Relaxed structures: NbF5

Hydrostatic pressure was applied to NbF5. The atoms and the lattice relaxed at each pressure.

NbF5 (P4/n), relaxed in HSE06+D3 (VASP):
{"group": "P4/n", "origin": 2, "cell": {"a": 6.427, "c": 4.199}, "sites": [["F", "2c", 0.25, 0.25, 0.2914], ["F", "8g", 0.0179, 0.6603, 0.2428], ["Nb", "2c", 0.25, 0.25, 0.8427]]}

NbF5 (P4/n), relaxed in vdW-DF (SIESTA):
{"group": "P4/n", "origin": 2, "cell": {"a": 6.254, "c": 4.348}, "sites": [["F", "2c", 0.25, 0.25, 0.2786], ["F", "8g", 0.0342, 0.6648, 0.2497], ["Nb", "2c", 0.25, 0.25, 0.8395]]}

NbF5 (P4/n), at 1.5 GPa, relaxed in HSE06+D3 (VASP):
{"group": "P4/n", "origin": 2, "cell": {"a": 6.189, "c": 4.165}, "sites": [["F", "2c", 0.25, 0.25, 0.2948], ["F", "8g", 0.0279, 0.6566, 0.2437], ["Nb", "2c", 0.25, 0.25, 0.8428]]}

NbF5 (P4/n), at 1.5 GPa, relaxed in rev-vdW-DF2 (VASP):
{"group": "P4/n", "origin": 2, "cell": {"a": 6.111, "c": 4.168}, "sites": [["F", "2c", 0.25, 0.25, 0.2965], ["F", "8g", 0.0348, 0.6535, 0.2446], ["Nb", "2c", 0.25, 0.25, 0.8399]]}

NbF5 (P4/n), at 1.5 GPa, relaxed in r2SCAN+D3(BJ) (VASP):
{"group": "P4/n", "origin": 2, "cell": {"a": 6.01, "c": 4.155}, "sites": [["F", "2c", 0.25, 0.25, 0.3046], ["F", "8g", 0.0366, 0.6504, 0.2423], ["Nb", "2c", 0.25, 0.25, 0.8495]]}

NbF5 (P4/n), at 1.5 GPa, relaxed in vdW-DF (SIESTA):
{"group": "P4/n", "origin": 2, "cell": {"a": 6.163, "c": 4.273}, "sites": [["F", "2c", 0.25, 0.25, 0.2858], ["F", "8g", 0.0378, 0.6609, 0.2488], ["Nb", "2c", 0.25, 0.25, 0.8376]]}

NbF5 (P4/n), at 3 GPa, relaxed in HSE06+D3 (VASP):
{"group": "P4/n", "origin": 2, "cell": {"a": 6.047, "c": 4.142}, "sites": [["F", "2c", 0.25, 0.25, 0.2987], ["F", "8g", 0.0338, 0.6541, 0.244], ["Nb", "2c", 0.25, 0.25, 0.8447]]}

NbF5 (P4/n), at 3 GPa, relaxed in rev-vdW-DF2 (VASP):
{"group": "P4/n", "origin": 2, "cell": {"a": 5.991, "c": 4.147}, "sites": [["F", "2c", 0.25, 0.25, 0.3002], ["F", "8g", 0.04, 0.6511, 0.2448], ["Nb", "2c", 0.25, 0.25, 0.8419]]}

NbF5 (P4/n), at 3 GPa, relaxed in r2SCAN+D3(BJ) (VASP):
{"group": "P4/n", "origin": 2, "cell": {"a": 5.905, "c": 4.137}, "sites": [["F", "2c", 0.25, 0.25, 0.3096], ["F", "8g", 0.041, 0.6485, 0.242], ["Nb", "2c", 0.25, 0.25, 0.8534]]}

NbF5 (P4/n), at 3 GPa, relaxed in vdW-DF (SIESTA):
{"group": "P4/n", "origin": 2, "cell": {"a": 6.083, "c": 4.243}, "sites": [["F", "2c", 0.25, 0.25, 0.288], ["F", "8g", 0.0407, 0.6574, 0.249], ["Nb", "2c", 0.25, 0.25, 0.8367]]}

NbF5 (P4/n), at 4.5 GPa, relaxed in HSE06+D3 (VASP):
{"group": "P4/n", "origin": 2, "cell": {"a": 5.947, "c": 4.123}, "sites": [["F", "2c", 0.25, 0.25, 0.3026], ["F", "8g", 0.038, 0.6519, 0.2438], ["Nb", "2c", 0.25, 0.25, 0.8471]]}

NbF5 (P4/n), at 4.5 GPa, relaxed in rev-vdW-DF2 (VASP):
{"group": "P4/n", "origin": 2, "cell": {"a": 5.901, "c": 4.13}, "sites": [["F", "2c", 0.25, 0.25, 0.3042], ["F", "8g", 0.0436, 0.6492, 0.2448], ["Nb", "2c", 0.25, 0.25, 0.8448]]}

NbF5 (P4/n), at 4.5 GPa, relaxed in r2SCAN+D3(BJ) (VASP):
{"group": "P4/n", "origin": 2, "cell": {"a": 5.821, "c": 4.123}, "sites": [["F", "2c", 0.25, 0.25, 0.3152], ["F", "8g", 0.0443, 0.6467, 0.2414], ["Nb", "2c", 0.25, 0.25, 0.8584]]}

NbF5 (P4/n), at 4.5 GPa, relaxed in vdW-DF (SIESTA):
{"group": "P4/n", "origin": 2, "cell": {"a": 6.016, "c": 4.203}, "sites": [["F", "2c", 0.25, 0.25, 0.2894], ["F", "8g", 0.0437, 0.6548, 0.2495], ["Nb", "2c", 0.25, 0.25, 0.8333]]}

NbF5 (P4/n), at 6 GPa, relaxed in HSE06+D3 (VASP):
{"group": "P4/n", "origin": 2, "cell": {"a": 5.864, "c": 4.107}, "sites": [["F", "2c", 0.25, 0.25, 0.3069], ["F", "8g", 0.0413, 0.65, 0.2434], ["Nb", "2c", 0.25, 0.25, 0.8503]]}

NbF5 (P4/n), at 6 GPa, relaxed in rev-vdW-DF2 (VASP):
{"group": "P4/n", "origin": 2, "cell": {"a": 5.828, "c": 4.115}, "sites": [["F", "2c", 0.25, 0.25, 0.3088], ["F", "8g", 0.0465, 0.6475, 0.2445], ["Nb", "2c", 0.25, 0.25, 0.8486]]}

NbF5 (P4/n), at 6 GPa, relaxed in r2SCAN+D3(BJ) (VASP):
{"group": "P4/n", "origin": 2, "cell": {"a": 5.753, "c": 4.109}, "sites": [["F", "2c", 0.25, 0.25, 0.3192], ["F", "8g", 0.047, 0.6451, 0.2414], ["Nb", "2c", 0.25, 0.25, 0.8616]]}

NbF5 (P4/n), at 6 GPa, relaxed in vdW-DF (SIESTA):
{"group": "P4/n", "origin": 2, "cell": {"a": 5.959, "c": 4.18}, "sites": [["F", "2c", 0.25, 0.25, 0.2931], ["F", "8g", 0.0457, 0.6528, 0.2492], ["Nb", "2c", 0.25, 0.25, 0.8346]]}
